Relaxed structures: Ti2Ni2InSb

In Ti2Ni2InSb, a fraction x of the Sb atoms was replaced by Bi. Every composition used one cell of 12 atoms with 2 of these sites, and the atoms and the lattice relaxed.

Ti2Ni2InSb (I-42d), relaxed in PBEsol+U (VASP):
{"group": "I-42d", "cell": {"a": 5.816, "c": 11.646}, "sites": [["In", "4a", 0, 0, 0], ["Ni", "8d", 0.2397, 0.75, 0.625], ["Sb", "4b", 0, 0, 0.5], ["Ti", "8c", 0, 0, 0.2468]]}

Ti2Ni2InSb (I-42d), relaxed in vdW-DF3-opt2 (Quantum ESPRESSO):
{"group": "I-42d", "cell": {"a": 5.895, "c": 11.809}, "sites": [["In", "4a", 0, 0, 0], ["Ni", "8d", 0.2415, 0.75, 0.625], ["Sb", "4b", 0, 0, 0.5], ["Ti", "8c", 0, 0, 0.2461]]}

Ti2Ni2InSb (I-42d), relaxed in r2SCAN+rVV10 (our DFT code):
{"group": "I-42d", "cell": {"a": 5.882, "c": 11.78}, "sites": [["In", "4a", 0, 0, 0], ["Ni", "8d", 0.2402, 0.75, 0.625], ["Sb", "4b", 0, 0, 0.5], ["Ti", "8c", 0, 0, 0.2461]]}

Ti2Ni2InSb (I-42d), relaxed in HISS (our DFT code):
{"group": "I-42d", "cell": {"a": 5.853, "c": 11.728}, "sites": [["In", "4a", 0, 0, 0], ["Ni", "8d", 0.2388, 0.75, 0.625], ["Sb", "4b", 0, 0, 0.5], ["Ti", "8c", 0, 0, 0.2462]]}

Ti2Ni2InSb (I-42d), relaxed in WC (SIESTA):
{"group": "I-42d", "cell": {"a": 5.884, "c": 11.785}, "sites": [["In", "4a", 0, 0, 0], ["Ni", "8d", 0.241, 0.75, 0.625], ["Sb", "4b", 0, 0, 0.5], ["Ti", "8c", 0, 0, 0.2462]]}

Ti4Ni4In2BiSb (I-4), relaxed in PBEsol (our DFT code):
{"group": "I-4", "cell": {"a": 5.9, "c": 11.818}, "sites": [["Bi", "2d", 0, 0.5, 0.75], ["In", "2a", 0, 0, 0], ["In", "2c", 0, 0.5, 0.25], ["Ni", "8g", 0.2446, 0.2454, 0.3772], ["Sb", "2b", 0, 0, 0.5], ["Ti", "4e", 0, 0, 0.2462], ["Ti", "4f", 0, 0.5, 0.0055]]}

Ti4Ni4In2BiSb (I-4), relaxed in r2SCAN (our DFT code):
{"group": "I-4", "cell": {"a": 5.936, "c": 11.895}, "sites": [["Bi", "2d", 0, 0.5, 0.75], ["In", "2a", 0, 0, 0], ["In", "2c", 0, 0.5, 0.25], ["Ni", "8g", 0.2445, 0.2453, 0.3772], ["Sb", "2b", 0, 0, 0.5], ["Ti", "4e", 0, 0, 0.2459], ["Ti", "4f", 0, 0.5, 0.0059]]}

Ti4Ni4In2BiSb (I-4), relaxed in PBEsol+U (VASP):
{"group": "I-4", "cell": {"a": 5.85, "c": 11.718}, "sites": [["Bi", "2d", 0, 0.5, 0.75], ["In", "2a", 0, 0, 0], ["In", "2c", 0, 0.5, 0.25], ["Ni", "8g", 0.2444, 0.2449, 0.3774], ["Sb", "2b", 0, 0, 0.5], ["Ti", "4e", 0, 0, 0.2467], ["Ti", "4f", 0, 0.5, 0.0051]]}

Ti4Ni4In2BiSb (I-4), relaxed in vdW-DF3-opt2 (Quantum ESPRESSO):
{"group": "I-4", "cell": {"a": 5.931, "c": 11.883}, "sites": [["Bi", "2d", 0, 0.5, 0.75], ["In", "2a", 0, 0, 0], ["In", "2c", 0, 0.5, 0.25], ["Ni", "8g", 0.2447, 0.2467, 0.3772], ["Sb", "2b", 0, 0, 0.5], ["Ti", "4e", 0, 0, 0.246], ["Ti", "4f", 0, 0.5, 0.0057]]}

Ti4Ni4In2BiSb (I-4), relaxed in r2SCAN+rVV10 (our DFT code):
{"group": "I-4", "cell": {"a": 5.916, "c": 11.854}, "sites": [["Bi", "2d", 0, 0.5, 0.75], ["In", "2a", 0, 0, 0], ["In", "2c", 0, 0.5, 0.25], ["Ni", "8g", 0.2446, 0.2453, 0.3772], ["Sb", "2b", 0, 0, 0.5], ["Ti", "4e", 0, 0, 0.246], ["Ti", "4f", 0, 0.5, 0.0058]]}

Ti4Ni4In2BiSb (I-4), relaxed in HISS (our DFT code):
{"group": "I-4", "cell": {"a": 5.886, "c": 11.803}, "sites": [["Bi", "2d", 0, 0.5, 0.75], ["In", "2a", 0, 0, 0], ["In", "2c", 0, 0.5, 0.25], ["Ni", "8g", 0.2438, 0.7553, 0.6229], ["Sb", "2b", 0, 0, 0.5], ["Ti", "4e", 0, 0, 0.2461], ["Ti", "4f", 0, 0.5, 0.006]]}

Ti4Ni4In2BiSb (I-4), relaxed in WC (SIESTA):
{"group": "I-4", "cell": {"a": 5.92, "c": 11.862}, "sites": [["Bi", "2d", 0, 0.5, 0.75], ["In", "2a", 0, 0, 0], ["In", "2c", 0, 0.5, 0.25], ["Ni", "8g", 0.2442, 0.2464, 0.3773], ["Sb", "2b", 0, 0, 0.5], ["Ti", "4e", 0, 0, 0.2462], ["Ti", "4f", 0, 0.5, 0.0059]]}

Ti2Ni2InBi (I-42d), relaxed in PBEsol (our DFT code):
{"group": "I-42d", "cell": {"a": 5.935, "c": 11.894}, "sites": [["Bi", "4b", 0, 0, 0.5], ["In", "4a", 0, 0, 0], ["Ni", "8d", 0.249, 0.75, 0.125], ["Ti", "8c", 0, 0, 0.2441]]}

Ti2Ni2InBi (I-42d), relaxed in r2SCAN (our DFT code):
{"group": "I-42d", "cell": {"a": 5.971, "c": 11.973}, "sites": [["Bi", "4b", 0, 0, 0.5], ["In", "4a", 0, 0, 0], ["Ni", "8d", 0.2489, 0.75, 0.125], ["Ti", "8c", 0, 0, 0.2436]]}

Ti2Ni2InBi (I-42d), relaxed in PBEsol+U (VASP):
{"group": "I-42d", "cell": {"a": 5.884, "c": 11.791}, "sites": [["Bi", "4b", 0, 0, 0.5], ["In", "4a", 0, 0, 0], ["Ni", "8d", 0.2495, 0.75, 0.125], ["Ti", "8c", 0, 0, 0.2445]]}

Ti2Ni2InBi (I-42d), relaxed in vdW-DF3-opt2 (Quantum ESPRESSO):
{"group": "I-42d", "cell": {"a": 5.966, "c": 11.96}, "sites": [["Bi", "4b", 0, 0, 0.5], ["In", "4a", 0, 0, 0], ["Ni", "8d", 0.2477, 0.75, 0.125], ["Ti", "8c", 0, 0, 0.2439]]}

Ti2Ni2InBi (I-42d), relaxed in r2SCAN+rVV10 (our DFT code):
{"group": "I-42d", "cell": {"a": 5.951, "c": 11.93}, "sites": [["Bi", "4b", 0, 0, 0.5], ["In", "4a", 0, 0, 0], ["Ni", "8d", 0.2491, 0.75, 0.125], ["Ti", "8c", 0, 0, 0.2438]]}

Ti2Ni2InBi (I-42d), relaxed in HISS (our DFT code):
{"group": "I-42d", "cell": {"a": 5.919, "c": 11.88}, "sites": [["Bi", "4b", 0, 0, 0.5], ["In", "4a", 0, 0, 0], ["Ni", "8d", 0.2493, 0.75, 0.625], ["Ti", "8c", 0, 0, 0.2436]]}
